Relaxed structures: AgInS2

In AgInS2, one Ag atom in 8 was replaced by Ti or Mo. All runs used one cell of 32 atoms, in which the atoms and the lattice relaxed.

Ti substituting for Ag in AgInS2 (I-42d), 1 in 8, spin-polarized, relaxed in r2SCAN:
{"group": "I-4", "cell": {"a": 8.311, "c": 22.971}, "sites": [["Ag", "2a", 0, 0, 0], ["Ag", "2b", 0, 0, 0.5], ["Ag", "2c", 0, 0.5, 0.25], ["Ag", "8g", 0.2454, 0.7474, 0.8731], ["In", "4e", 0, 0, 0.2521], ["In", "4f", 0, 0.5, 0.0021], ["In", "8g", 0.246, 0.2474, 0.3773], ["S", "8g", 0.0019, 0.7431, 0.5613], ["S", "8g", 0.0022, 0.7473, 0.0639], ["S", "8g", 0.0048, 0.2464, 0.3131], ["S", "8g", 0.0109, 0.2545, 0.8098], ["Ti", "2d", 0, 0.5, 0.75]]}

Ti substituting for Ag in AgInS2 (I-42d), 1 in 8, spin-polarized, relaxed in PBEsol:
{"group": "I-4", "cell": {"a": 8.193, "c": 22.886}, "sites": [["Ag", "2a", 0, 0, 0], ["Ag", "2b", 0, 0, 0.5], ["Ag", "2c", 0, 0.5, 0.25], ["Ag", "8g", 0.2455, 0.2541, 0.6275], ["In", "4e", 0, 0, 0.2512], ["In", "4f", 0, 0.5, 0.0028], ["In", "8g", 0.2458, 0.2467, 0.3776], ["S", "8g", 0.0021, 0.2538, 0.5609], ["S", "8g", 0.0021, 0.2497, 0.313], ["S", "8g", 0.0026, 0.2483, 0.0644], ["S", "8g", 0.0074, 0.2632, 0.8098], ["Ti", "2d", 0, 0.5, 0.75]]}

Ti substituting for Ag in AgInS2 (I-42d), 1 in 8, spin-polarized, relaxed in r2SCAN+rVV10:
{"group": "I-4", "cell": {"a": 8.269, "c": 22.852}, "sites": [["Ag", "2a", 0, 0, 0], ["Ag", "2b", 0, 0, 0.5], ["Ag", "2c", 0, 0.5, 0.25], ["Ag", "8g", 0.2442, 0.7471, 0.8725], ["In", "4e", 0, 0, 0.252], ["In", "4f", 0, 0.5, 0.0022], ["In", "8g", 0.2454, 0.2475, 0.3776], ["S", "8g", 0.0008, 0.7437, 0.5613], ["S", "8g", 0.0008, 0.748, 0.064], ["S", "8g", 0.0041, 0.247, 0.3132], ["S", "8g", 0.0115, 0.2551, 0.8099], ["Ti", "2d", 0, 0.5, 0.75]]}

Mo substituting for Ag in AgInS2 (I-42d), 1 in 8, spin-polarized, relaxed in r2SCAN:
{"group": "I-4", "cell": {"a": 8.301, "c": 22.886}, "sites": [["Ag", "2a", 0, 0, 0], ["Ag", "2b", 0, 0, 0.5], ["Ag", "2c", 0, 0.5, 0.25], ["Ag", "8g", 0.2469, 0.251, 0.6274], ["In", "4e", 0, 0, 0.2483], ["In", "4f", 0, 0.5, 0.0031], ["In", "8g", 0.245, 0.7518, 0.6234], ["Mo", "2d", 0, 0.5, 0.75], ["S", "8g", 0.0009, 0.7428, 0.5607], ["S", "8g", 0.002, 0.7484, 0.0649], ["S", "8g", 0.007, 0.272, 0.8086], ["S", "8g", 0.0071, 0.2438, 0.3123]]}

Mo substituting for Ag in AgInS2 (I-42d), 1 in 8, spin-polarized, relaxed in PBEsol:
{"group": "I-4", "cell": {"a": 8.199, "c": 22.791}, "sites": [["Ag", "2a", 0, 0, 0], ["Ag", "2b", 0, 0, 0.5], ["Ag", "2c", 0, 0.5, 0.25], ["Ag", "8g", 0.2448, 0.2502, 0.6272], ["In", "4e", 0, 0, 0.2486], ["In", "4f", 0, 0.5, 0.003], ["In", "8g", 0.247, 0.7513, 0.6233], ["Mo", "2d", 0, 0.5, 0.75], ["S", "8g", 0.0014, 0.2539, 0.5607], ["S", "8g", 0.0021, 0.2743, 0.8089], ["S", "8g", 0.0035, 0.248, 0.0647], ["S", "8g", 0.0042, 0.2478, 0.3124]]}

Mo substituting for Ag in AgInS2 (I-42d), 1 in 8, spin-polarized, relaxed in r2SCAN+rVV10:
{"group": "I-4", "cell": {"a": 8.26, "c": 22.745}, "sites": [["Ag", "2a", 0, 0, 0], ["Ag", "2b", 0, 0, 0.5], ["Ag", "2c", 0, 0.5, 0.25], ["Ag", "8g", 0.247, 0.2518, 0.6282], ["In", "4e", 0, 0, 0.2478], ["In", "4f", 0, 0.5, 0.0031], ["In", "8g", 0.2451, 0.7523, 0.6231], ["Mo", "2d", 0, 0.5, 0.75], ["S", "8g", 0.0004, 0.2567, 0.5608], ["S", "8g", 0.0008, 0.749, 0.065], ["S", "8g", 0.0068, 0.244, 0.3121], ["S", "8g", 0.0074, 0.2715, 0.8089]]}
